Nb2WCo5Ni4 (Pmm2)

The starting structure is that of NbCo3 (Pm-3m), with 4/9 of the Co replaced by Ni and 1/3 of the Nb replaced by W in one ordered arrangement.

How was it computed?
VASP relaxed the cell in PBEsol, with PBE PAW potentials (Co, Ni, Nb_sv, W_sv), a 450 eV cutoff, Gaussian smearing of 0.1 eV. That geometry also served for r2SCAN (VASP). A copy was also relaxed with the machine-learned potential SevenNet-l3i5.

Computing times, on virtual CPUs of a shared Intel Xeon server
Method | k-points | One run
PBEsol (VASP) | 9×10×3 | 6.5 min on 16 CPUs
r2SCAN (VASP) | 9×10×3 | 22 min on 16 CPUs
v2-sregTM (VASP) | 9×10×3 | 12 min on 16 CPUs
SevenNet-l3i5 | n/a | 1.3 s on 1 CPU
One run is the wall time to compute the 12-atom cell from scratch, at fixed geometry with those k-points, plus any analysis of its bands, orbitals and charges, which differs between methods.

The spins were started parallel, and another order may lie lower.

Where are the atoms?
data_Nb2WCo5Ni4
_symmetry_space_group_name_H-M 'Pmm2'
_symmetry_Int_Tables_number 25
_cell_length_a 3.555
_cell_length_b 3.655
_cell_length_c 10.675
_cell_angle_alpha 90
_cell_angle_beta 90
_cell_angle_gamma 90
loop_
_atom_site_label
_atom_site_fract_x
_atom_site_fract_y
_atom_site_fract_z
Co1 0.5 0 0.8278
Co2 0.5 0 0.5069
Co3 0.5 0.5 0.3351
Co4 0 0.5 0.1655
Co5 0.5 0 0.1655
Ni1 0.5 0.5 0.9962
Ni2 0 0.5 0.8295
Ni3 0.5 0.5 0.6679
Ni4 0 0.5 0.5048
Nb1 0 0 0.0049
Nb2 0 0 0.3297
W1 0 0 0.6663

What is known of its stability?
At 0 K, SevenNet-l3i5 finds no imaginary vibration in a supercell of 48 atoms.

What does the calculation predict?
Property | Method and value
Formation energy (eV/atom) | PBEsol gives −0.198, SevenNet-l3i5 gives −0.112
Spin moment per atom (μB) | PBEsol gives 0.01, r2SCAN gives 0.07
Volume per atom (Å³) | PBEsol gives 11.56, SevenNet-l3i5 gives 12.16
Bulk modulus (GPa) | SevenNet-l3i5 gives 226

It has no band gap in PBEsol, and the states at the Fermi level are mainly Co d and Ni d.